Relaxed structures: PdNi3In6

One point defect at a time was put into PdNi3In6: In vacancy (site 4 of 6); C interstitial. The perfect cell has 30 atoms. Its lattice was held, and the atoms relaxed.

PdNi3In6 (P3m1), relaxed in PBEsol:
{"group": "P3m1", "cell": {"a": 4.402, "c": 10.675}, "sites": [["In", "1a", 0, 0, 0.1699], ["In", "1a", 0, 0, 0.6825], ["In", "1b", "1/3", "2/3", 0.513], ["In", "1b", "1/3", "2/3", 0.9983], ["In", "1c", "2/3", "1/3", 0.3177], ["In", "1c", "2/3", "1/3", 0.8232], ["Ni", "1a", 0, 0, 0.9285], ["Ni", "1c", "2/3", "1/3", 0.0669], ["Ni", "1c", "2/3", "1/3", 0.5738], ["Pd", "1a", 0, 0, 0.4262]]}

PdNi3In6 (P3m1), relaxed in r2SCAN+rVV10+SOC:
{"group": "P3m1", "cell": {"a": 4.402, "c": 10.69}, "sites": [["In", "1a", 0, 0, 0.1694], ["In", "1a", 0, 0, 0.6822], ["In", "1b", "1/3", "2/3", 0.5133], ["In", "1b", "1/3", "2/3", 0.9983], ["In", "1c", "2/3", "1/3", 0.3179], ["In", "1c", "2/3", "1/3", 0.8236], ["Ni", "1a", 0, 0, 0.928], ["Ni", "1c", "2/3", "1/3", 0.0674], ["Ni", "1c", "2/3", "1/3", 0.5744], ["Pd", "1a", 0, 0, 0.4256]]}

A neutral In vacancy (site 4 of 6) in PdNi3In6 (P3m1), 30-atom cell, relaxed in r2SCAN:
{"group": "P31m", "cell": {"a": 7.666, "c": 10.732}, "sites": [["In", "1a", 0, 0, 0.8288], ["In", "2b", "1/3", "2/3", 0.313], ["In", "2b", "1/3", "2/3", 0.8307], ["In", "3c", 0, 0.3115, 0.4702], ["In", "3c", 0, 0.3383, 0.0074], ["In", "3c", 0, 0.6641, 0.6803], ["In", "3c", 0, 0.7037, 0.1889], ["Ni", "1a", 0, 0, 0.063], ["Ni", "2b", "1/3", "2/3", 0.0704], ["Ni", "3c", 0, 0.646, 0.4307], ["Ni", "3c", 0, 0.6686, 0.9369], ["Pd", "1a", 0, 0, 0.5773], ["Pd", "2b", "1/3", "2/3", 0.571]]}

A neutral In vacancy (site 4 of 6) in PdNi3In6 (P3m1), 30-atom cell, relaxed in PBEsol:
{"group": "P31m", "cell": {"a": 7.624, "c": 10.675}, "sites": [["In", "1a", 0, 0, 0.1718], ["In", "2b", "1/3", "2/3", 0.17], ["In", "2b", "1/3", "2/3", 0.6877], ["In", "3c", 0, 0.3113, 0.5302], ["In", "3c", 0, 0.3386, 0.9926], ["In", "3c", 0, 0.664, 0.3194], ["In", "3c", 0, 0.7054, 0.8101], ["Ni", "1a", 0, 0, 0.9376], ["Ni", "2b", "1/3", "2/3", 0.93], ["Ni", "3c", 0, 0.6457, 0.5686], ["Ni", "3c", 0, 0.6688, 0.0625], ["Pd", "1a", 0, 0, 0.4231], ["Pd", "2b", "1/3", "2/3", 0.43]]}

A neutral In vacancy (site 4 of 6) in PdNi3In6 (P3m1), 30-atom cell, relaxed in r2SCAN+rVV10+SOC:
{"group": "P31m", "cell": {"a": 7.624, "c": 10.69}, "sites": [["In", "1a", 0, 0, 0.1714], ["In", "2b", "1/3", "2/3", 0.1694], ["In", "2b", "1/3", "2/3", 0.6871], ["In", "3c", 0, 0.3117, 0.5302], ["In", "3c", 0, 0.3383, 0.9926], ["In", "3c", 0, 0.6641, 0.3194], ["In", "3c", 0, 0.7039, 0.8109], ["Ni", "1a", 0, 0, 0.9369], ["Ni", "2b", "1/3", "2/3", 0.9293], ["Ni", "3c", 0, 0.6463, 0.5692], ["Ni", "3c", 0, 0.6686, 0.0632], ["Pd", "1a", 0, 0, 0.423], ["Pd", "2b", "1/3", "2/3", 0.4291]]}

A neutral C interstitial in PdNi3In6 (P3m1), 30-atom cell, relaxed in r2SCAN:
31
Lattice="6.6388 -3.8329 0 0 -7.6659 0 0 0 -10.7324" pbc="T T T"
Ni 2.278 -6.426 -10.058
Ni 4.629 -9.913 -9.982
C 5.526 -8.301 -10.016
Ni 6.474 -6.718 -9.982
In 0.025 -7.643 -8.972
In 2.206 -3.866 -8.972
In 4.092 -7.473 -8.639
In 2.033 -6.284 -7.253
In 0.001 -2.555 -7.318
In 4.426 -2.556 -7.318
Pd 6.607 -3.864 -6.201
Pd 2.224 -3.79 -6.201
Pd 4.431 -7.669 -6.067
In 0.023 -5.124 -5.256
In 2.224 -8.94 -5.207
In 4.428 -5.122 -5.207
Ni 4.458 -10.236 -4.591
Ni 2.226 -6.396 -4.579
Ni 0.029 -2.576 -4.591
In 0.057 -7.656 -3.454
In 2.233 -3.887 -3.454
In 4.605 -7.769 -3.414
In 2.479 -6.542 -1.99
In 4.446 -2.658 -1.929
In 0.099 -2.521 -1.929
Ni 4.552 -7.738 -0.774
Ni 2.374 -3.806 -0.825
Ni 0.057 -0.153 -0.825
In 0.354 -5.315 -0.612
In 4.479 -5.098 -0.012
In 2.229 -1.33 -0.012

A neutral C interstitial in PdNi3In6 (P3m1), 30-atom cell, relaxed in PBEsol:
31
Lattice="6.6027 -3.8121 0 0 -7.6241 0 0 0 -10.6746" pbc="T T T"
In 4.456 -5.071 -10.667
In 2.218 -1.323 -10.667
Ni 2.248 -6.38 -10.019
Ni 4.616 -9.879 -9.939
C 5.53 -8.276 -9.934
Ni 6.461 -6.682 -9.939
In 0.029 -7.587 -8.915
In 2.183 -3.856 -8.915
In 4.066 -7.43 -8.609
In 6.598 -6.347 -7.287
In 4.394 -2.54 -7.287
In 2.029 -6.254 -7.21
Pd 2.21 -3.766 -6.158
Pd 6.567 -3.843 -6.158
Pd 4.4 -7.623 -6.036
In 2.209 -8.889 -5.171
In 0.019 -5.094 -5.244
In 4.401 -5.093 -5.171
Ni 4.431 -10.179 -4.575
Ni 2.212 -6.36 -4.554
Ni 0.026 -2.56 -4.575
In 4.595 -7.736 -3.391
In 0.056 -7.598 -3.428
In 2.206 -3.874 -3.428
In 2.485 -6.518 -1.977
In 4.406 -2.649 -1.923
In 0.095 -2.491 -1.923
Ni 4.541 -7.705 -0.755
Ni 2.36 -3.784 -0.809
Ni 0.055 -0.151 -0.809
In 0.334 -5.276 -0.674

A neutral C interstitial in PdNi3In6 (P3m1), 30-atom cell, relaxed in r2SCAN+rVV10+SOC:
31
Lattice="6.603 -3.8122 0 0 -7.6245 0 0 0 -10.6897" pbc="T T T"
C 5.519 -8.269 -9.951
Ni 2.251 -6.383 -10.024
Ni 4.606 -9.877 -9.942
Ni 6.455 -6.675 -9.942
In 0.027 -7.601 -8.934
In 2.194 -3.848 -8.934
In 4.064 -7.429 -8.616
In 6.601 -6.353 -7.293
In 4.401 -2.54 -7.293
In 2.023 -6.251 -7.225
Pd 2.212 -3.768 -6.175
Pd 6.57 -3.844 -6.175
Pd 4.404 -7.626 -6.05
In 2.21 -8.89 -5.183
In 0.021 -5.095 -5.238
In 4.403 -5.093 -5.183
Ni 4.432 -10.18 -4.574
Ni 2.214 -6.361 -4.558
Ni 0.027 -2.56 -4.574
In 4.58 -7.727 -3.4
In 0.056 -7.611 -3.438
In 2.217 -3.867 -3.438
In 2.472 -6.51 -1.977
In 4.417 -2.644 -1.923
In 0.096 -2.503 -1.923
Ni 4.536 -7.702 -0.761
Ni 2.361 -3.789 -0.82
Ni 0.059 -0.15 -0.82
In 0.339 -5.279 -0.647
In 4.457 -5.071 -0.005
In 2.218 -1.324 -0.005
